Relaxed structures: Ga2NP

Biaxial strain was applied to Ga2NP in the (0001) plane. Positive strain is tensile. Indices refer to the conventional cell of the ordered crystal (R3m). On the cubic axes of the simpler crystal in which N and P aren't told apart, (0001) is of the type {111}. The atoms and the rest of the lattice relaxed, so that the only stress is the imposed one.

Ga2NP (R3m), relaxed in HSE06 (our DFT code):
{"group": "R3m", "cell": {"a": 3.523, "c": 34.872}, "sites": [["Ga", "3a", 0, 0, 0.0121], ["Ga", "3a", 0, 0, 0.2506], ["Ga", "3a", 0, 0, 0.4889], ["Ga", "3a", 0, 0, 0.7505], ["N", "3a", 0, 0, 0.068], ["N", "3a", 0, 0, 0.8062], ["P", "3a", 0, 0, 0.3173], ["P", "3a", 0, 0, 0.5563]]}

Ga2NP (R3m), relaxed in HISS (our DFT code):
{"group": "R3m", "cell": {"a": 3.498, "c": 34.599}, "sites": [["Ga", "3a", 0, 0, 0.2495], ["Ga", "3a", 0, 0, 0.5108], ["Ga", "3a", 0, 0, 0.7494], ["Ga", "3a", 0, 0, 0.9881], ["N", "3a", 0, 0, 0.1938], ["N", "3a", 0, 0, 0.9321], ["P", "3a", 0, 0, 0.4436], ["P", "3a", 0, 0, 0.6826]]}

Ga2NP (R3m), relaxed in LDA (SIESTA):
{"group": "R3m", "cell": {"a": 3.496, "c": 34.687}, "sites": [["Ga", "3a", 0, 0, 0.0122], ["Ga", "3a", 0, 0, 0.2507], ["Ga", "3a", 0, 0, 0.4887], ["Ga", "3a", 0, 0, 0.7504], ["N", "3a", 0, 0, 0.0682], ["N", "3a", 0, 0, 0.8063], ["P", "3a", 0, 0, 0.3172], ["P", "3a", 0, 0, 0.5562]]}

Ga2NP (R3m), -3% biaxial strain in the (0001) plane, relaxed in r2SCAN (our DFT code):
{"group": "R3m", "cell": {"a": 3.418, "c": 35.283}, "sites": [["Ga", "3a", 0, 0, 0.0127], ["Ga", "3a", 0, 0, 0.2513], ["Ga", "3a", 0, 0, 0.4891], ["Ga", "3a", 0, 0, 0.7507], ["N", "3a", 0, 0, 0.0678], ["N", "3a", 0, 0, 0.806], ["P", "3a", 0, 0, 0.3167], ["P", "3a", 0, 0, 0.5556]]}

Ga2NP (R3m), -3% biaxial strain in the (0001) plane, relaxed in PBEsol (our DFT code):
{"group": "R3m", "cell": {"a": 3.407, "c": 35.389}, "sites": [["Ga", "3a", 0, 0, 0.2492], ["Ga", "3a", 0, 0, 0.5111], ["Ga", "3a", 0, 0, 0.7485], ["Ga", "3a", 0, 0, 0.9869], ["N", "3a", 0, 0, 0.1941], ["N", "3a", 0, 0, 0.932], ["P", "3a", 0, 0, 0.4447], ["P", "3a", 0, 0, 0.6834]]}

Ga2NP (R3m), -3% biaxial strain in the (0001) plane, relaxed in HSE06 (our DFT code):
{"group": "R3m", "cell": {"a": 3.422, "c": 35.326}, "sites": [["Ga", "3a", 0, 0, 0.0128], ["Ga", "3a", 0, 0, 0.2513], ["Ga", "3a", 0, 0, 0.4891], ["Ga", "3a", 0, 0, 0.7508], ["N", "3a", 0, 0, 0.0679], ["N", "3a", 0, 0, 0.8059], ["P", "3a", 0, 0, 0.3168], ["P", "3a", 0, 0, 0.5555]]}

Ga2NP (R3m), -3% biaxial strain in the (0001) plane, relaxed in HISS (our DFT code):
{"group": "R3m", "cell": {"a": 3.397, "c": 35.045}, "sites": [["Ga", "3a", 0, 0, 0.2492], ["Ga", "3a", 0, 0, 0.5107], ["Ga", "3a", 0, 0, 0.7488], ["Ga", "3a", 0, 0, 0.9875], ["N", "3a", 0, 0, 0.1941], ["N", "3a", 0, 0, 0.9322], ["P", "3a", 0, 0, 0.4444], ["P", "3a", 0, 0, 0.6832]]}

Ga2NP (R3m), -3% biaxial strain in the (0001) plane, relaxed in LDA (SIESTA):
{"group": "R3m", "cell": {"a": 3.391, "c": 35.197}, "sites": [["Ga", "3a", 0, 0, 0.013], ["Ga", "3a", 0, 0, 0.2515], ["Ga", "3a", 0, 0, 0.4889], ["Ga", "3a", 0, 0, 0.7507], ["N", "3a", 0, 0, 0.0681], ["N", "3a", 0, 0, 0.806], ["P", "3a", 0, 0, 0.3167], ["P", "3a", 0, 0, 0.5553]]}

Ga2NP (R3m), -1.5% biaxial strain in the (0001) plane, relaxed in r2SCAN (our DFT code):
{"group": "R3m", "cell": {"a": 3.471, "c": 35.019}, "sites": [["Ga", "3a", 0, 0, 0.0122], ["Ga", "3a", 0, 0, 0.251], ["Ga", "3a", 0, 0, 0.4891], ["Ga", "3a", 0, 0, 0.7506], ["N", "3a", 0, 0, 0.0679], ["N", "3a", 0, 0, 0.8061], ["P", "3a", 0, 0, 0.317], ["P", "3a", 0, 0, 0.5561]]}

Ga2NP (R3m), -1.5% biaxial strain in the (0001) plane, relaxed in PBEsol (our DFT code):
{"group": "R3m", "cell": {"a": 3.459, "c": 35.081}, "sites": [["Ga", "3a", 0, 0, 0.0125], ["Ga", "3a", 0, 0, 0.2511], ["Ga", "3a", 0, 0, 0.4889], ["Ga", "3a", 0, 0, 0.7506], ["N", "3a", 0, 0, 0.068], ["N", "3a", 0, 0, 0.8061], ["P", "3a", 0, 0, 0.3169], ["P", "3a", 0, 0, 0.5558]]}

Ga2NP (R3m), -1.5% biaxial strain in the (0001) plane, relaxed in HSE06 (our DFT code):
{"group": "R3m", "cell": {"a": 3.475, "c": 35.064}, "sites": [["Ga", "3a", 0, 0, 0.2494], ["Ga", "3a", 0, 0, 0.5109], ["Ga", "3a", 0, 0, 0.7491], ["Ga", "3a", 0, 0, 0.9877], ["N", "3a", 0, 0, 0.1939], ["N", "3a", 0, 0, 0.9321], ["P", "3a", 0, 0, 0.444], ["P", "3a", 0, 0, 0.6829]]}

Ga2NP (R3m), -1.5% biaxial strain in the (0001) plane, relaxed in HISS (our DFT code):
{"group": "R3m", "cell": {"a": 3.449, "c": 34.808}, "sites": [["Ga", "3a", 0, 0, 0.2494], ["Ga", "3a", 0, 0, 0.5108], ["Ga", "3a", 0, 0, 0.7491], ["Ga", "3a", 0, 0, 0.9878], ["N", "3a", 0, 0, 0.1939], ["N", "3a", 0, 0, 0.9321], ["P", "3a", 0, 0, 0.444], ["P", "3a", 0, 0, 0.6829]]}

Ga2NP (R3m), -1.5% biaxial strain in the (0001) plane, relaxed in LDA (SIESTA):
{"group": "R3m", "cell": {"a": 3.443, "c": 34.926}, "sites": [["Ga", "3a", 0, 0, 0.2495], ["Ga", "3a", 0, 0, 0.5112], ["Ga", "3a", 0, 0, 0.7489], ["Ga", "3a", 0, 0, 0.9875], ["N", "3a", 0, 0, 0.1938], ["N", "3a", 0, 0, 0.9319], ["P", "3a", 0, 0, 0.4442], ["P", "3a", 0, 0, 0.6831]]}

Ga2NP (R3m), +1.5% biaxial strain in the (0001) plane, relaxed in r2SCAN (our DFT code):
{"group": "R3m", "cell": {"a": 3.577, "c": 34.535}, "sites": [["Ga", "3a", 0, 0, 0.2497], ["Ga", "3a", 0, 0, 0.5109], ["Ga", "3a", 0, 0, 0.7497], ["Ga", "3a", 0, 0, 0.9886], ["N", "3a", 0, 0, 0.1935], ["N", "3a", 0, 0, 0.932], ["P", "3a", 0, 0, 0.4431], ["P", "3a", 0, 0, 0.6824]]}

Ga2NP (R3m), +1.5% biaxial strain in the (0001) plane, relaxed in PBEsol (our DFT code):
{"group": "R3m", "cell": {"a": 3.565, "c": 34.594}, "sites": [["Ga", "3a", 0, 0, 0.0118], ["Ga", "3a", 0, 0, 0.2504], ["Ga", "3a", 0, 0, 0.4888], ["Ga", "3a", 0, 0, 0.7503], ["N", "3a", 0, 0, 0.0681], ["N", "3a", 0, 0, 0.8065], ["P", "3a", 0, 0, 0.3174], ["P", "3a", 0, 0, 0.5567]]}

Ga2NP (R3m), +1.5% biaxial strain in the (0001) plane, relaxed in HSE06 (our DFT code):
{"group": "R3m", "cell": {"a": 3.581, "c": 34.625}, "sites": [["Ga", "3a", 0, 0, 0.0117], ["Ga", "3a", 0, 0, 0.2503], ["Ga", "3a", 0, 0, 0.4889], ["Ga", "3a", 0, 0, 0.7504], ["N", "3a", 0, 0, 0.068], ["N", "3a", 0, 0, 0.8064], ["P", "3a", 0, 0, 0.3176], ["P", "3a", 0, 0, 0.5567]]}

Ga2NP (R3m), +1.5% biaxial strain in the (0001) plane, relaxed in HISS (our DFT code):
{"group": "R3m", "cell": {"a": 3.555, "c": 34.333}, "sites": [["Ga", "3a", 0, 0, 0.2496], ["Ga", "3a", 0, 0, 0.5108], ["Ga", "3a", 0, 0, 0.7498], ["Ga", "3a", 0, 0, 0.9886], ["N", "3a", 0, 0, 0.1936], ["N", "3a", 0, 0, 0.9321], ["P", "3a", 0, 0, 0.4432], ["P", "3a", 0, 0, 0.6823]]}

Ga2NP (R3m), +1.5% biaxial strain in the (0001) plane, relaxed in LDA (SIESTA):
{"group": "R3m", "cell": {"a": 3.548, "c": 34.432}, "sites": [["Ga", "3a", 0, 0, 0.2497], ["Ga", "3a", 0, 0, 0.5112], ["Ga", "3a", 0, 0, 0.7496], ["Ga", "3a", 0, 0, 0.9883], ["N", "3a", 0, 0, 0.1935], ["N", "3a", 0, 0, 0.9318], ["P", "3a", 0, 0, 0.4434], ["P", "3a", 0, 0, 0.6825]]}

Ga2NP (R3m), +3% biaxial strain in the (0001) plane, relaxed in r2SCAN (our DFT code):
{"group": "R3m", "cell": {"a": 3.63, "c": 34.324}, "sites": [["Ga", "3a", 0, 0, 0.0111], ["Ga", "3a", 0, 0, 0.2499], ["Ga", "3a", 0, 0, 0.489], ["Ga", "3a", 0, 0, 0.7503], ["N", "3a", 0, 0, 0.068], ["N", "3a", 0, 0, 0.8066], ["P", "3a", 0, 0, 0.3178], ["P", "3a", 0, 0, 0.5573]]}

Ga2NP (R3m), +3% biaxial strain in the (0001) plane, relaxed in PBEsol (our DFT code):
{"group": "R3m", "cell": {"a": 3.617, "c": 34.331}, "sites": [["Ga", "3a", 0, 0, 0.2498], ["Ga", "3a", 0, 0, 0.5112], ["Ga", "3a", 0, 0, 0.75], ["Ga", "3a", 0, 0, 0.9887], ["N", "3a", 0, 0, 0.1933], ["N", "3a", 0, 0, 0.9319], ["P", "3a", 0, 0, 0.4429], ["P", "3a", 0, 0, 0.6823]]}

Ga2NP (R3m), +3% biaxial strain in the (0001) plane, relaxed in BEEF-vdW (VASP):
{"group": "R3m", "cell": {"a": 3.686, "c": 34.834}, "sites": [["Ga", "3a", 0, 0, 0.2497], ["Ga", "3a", 0, 0, 0.5105], ["Ga", "3a", 0, 0, 0.75], ["Ga", "3a", 0, 0, 0.9893], ["N", "3a", 0, 0, 0.1933], ["N", "3a", 0, 0, 0.9325], ["P", "3a", 0, 0, 0.4424], ["P", "3a", 0, 0, 0.6823]]}

Ga2NP (R3m), +3% biaxial strain in the (0001) plane, relaxed in HSE06 (our DFT code):
{"group": "R3m", "cell": {"a": 3.634, "c": 34.346}, "sites": [["Ga", "3a", 0, 0, 0.2497], ["Ga", "3a", 0, 0, 0.511], ["Ga", "3a", 0, 0, 0.7501], ["Ga", "3a", 0, 0, 0.9889], ["N", "3a", 0, 0, 0.1934], ["N", "3a", 0, 0, 0.932], ["P", "3a", 0, 0, 0.4428], ["P", "3a", 0, 0, 0.6821]]}

Ga2NP (R3m), +3% biaxial strain in the (0001) plane, relaxed in HISS (our DFT code):
{"group": "R3m", "cell": {"a": 3.607, "c": 34.116}, "sites": [["Ga", "3a", 0, 0, 0.011], ["Ga", "3a", 0, 0, 0.2499], ["Ga", "3a", 0, 0, 0.4892], ["Ga", "3a", 0, 0, 0.7503], ["N", "3a", 0, 0, 0.0679], ["N", "3a", 0, 0, 0.8065], ["P", "3a", 0, 0, 0.3179], ["P", "3a", 0, 0, 0.5572]]}

Ga2NP (R3m), +3% biaxial strain in the (0001) plane, relaxed in LDA (SIESTA):
{"group": "R3m", "cell": {"a": 3.601, "c": 34.186}, "sites": [["Ga", "3a", 0, 0, 0.0113], ["Ga", "3a", 0, 0, 0.25], ["Ga", "3a", 0, 0, 0.4888], ["Ga", "3a", 0, 0, 0.7502], ["N", "3a", 0, 0, 0.0682], ["N", "3a", 0, 0, 0.8067], ["P", "3a", 0, 0, 0.3178], ["P", "3a", 0, 0, 0.5571]]}

Ga2NP (R3m), +3% biaxial strain in the (0001) plane, other dimensions held, relaxed in r2SCAN (our DFT code):
{"group": "R3m", "cell": {"a": 3.63, "c": 34.767}, "sites": [["Ga", "3a", 0, 0, 0.0113], ["Ga", "3a", 0, 0, 0.2501], ["Ga", "3a", 0, 0, 0.4891], ["Ga", "3a", 0, 0, 0.7504], ["N", "3a", 0, 0, 0.0677], ["N", "3a", 0, 0, 0.8063], ["P", "3a", 0, 0, 0.3178], ["P", "3a", 0, 0, 0.5572]]}

Ga2NP (R3m), +3% biaxial strain in the (0001) plane, other dimensions held, relaxed in PBEsol (our DFT code):
{"group": "R3m", "cell": {"a": 3.617, "c": 34.837}, "sites": [["Ga", "3a", 0, 0, 0.2496], ["Ga", "3a", 0, 0, 0.5111], ["Ga", "3a", 0, 0, 0.7498], ["Ga", "3a", 0, 0, 0.9884], ["N", "3a", 0, 0, 0.1936], ["N", "3a", 0, 0, 0.9322], ["P", "3a", 0, 0, 0.443], ["P", "3a", 0, 0, 0.6824]]}

Ga2NP (R3m), +3% biaxial strain in the (0001) plane, other dimensions held, relaxed in HSE06 (our DFT code):
{"group": "R3m", "cell": {"a": 3.634, "c": 34.767}, "sites": [["Ga", "3a", 0, 0, 0.2496], ["Ga", "3a", 0, 0, 0.511], ["Ga", "3a", 0, 0, 0.7499], ["Ga", "3a", 0, 0, 0.9885], ["N", "3a", 0, 0, 0.1937], ["N", "3a", 0, 0, 0.9322], ["P", "3a", 0, 0, 0.4429], ["P", "3a", 0, 0, 0.6822]]}

Ga2NP (R3m), +3% biaxial strain in the (0001) plane, other dimensions held, relaxed in HISS (our DFT code):
{"group": "R3m", "cell": {"a": 3.607, "c": 34.511}, "sites": [["Ga", "3a", 0, 0, 0.0112], ["Ga", "3a", 0, 0, 0.2501], ["Ga", "3a", 0, 0, 0.4893], ["Ga", "3a", 0, 0, 0.7504], ["N", "3a", 0, 0, 0.0677], ["N", "3a", 0, 0, 0.8063], ["P", "3a", 0, 0, 0.3179], ["P", "3a", 0, 0, 0.5571]]}

Ga2NP (R3m), +3% biaxial strain in the (0001) plane, other dimensions held, relaxed in LDA (SIESTA):
{"group": "R3m", "cell": {"a": 3.601, "c": 34.684}, "sites": [["Ga", "3a", 0, 0, 0.0115], ["Ga", "3a", 0, 0, 0.2502], ["Ga", "3a", 0, 0, 0.4889], ["Ga", "3a", 0, 0, 0.7503], ["N", "3a", 0, 0, 0.0679], ["N", "3a", 0, 0, 0.8064], ["P", "3a", 0, 0, 0.3177], ["P", "3a", 0, 0, 0.557]]}
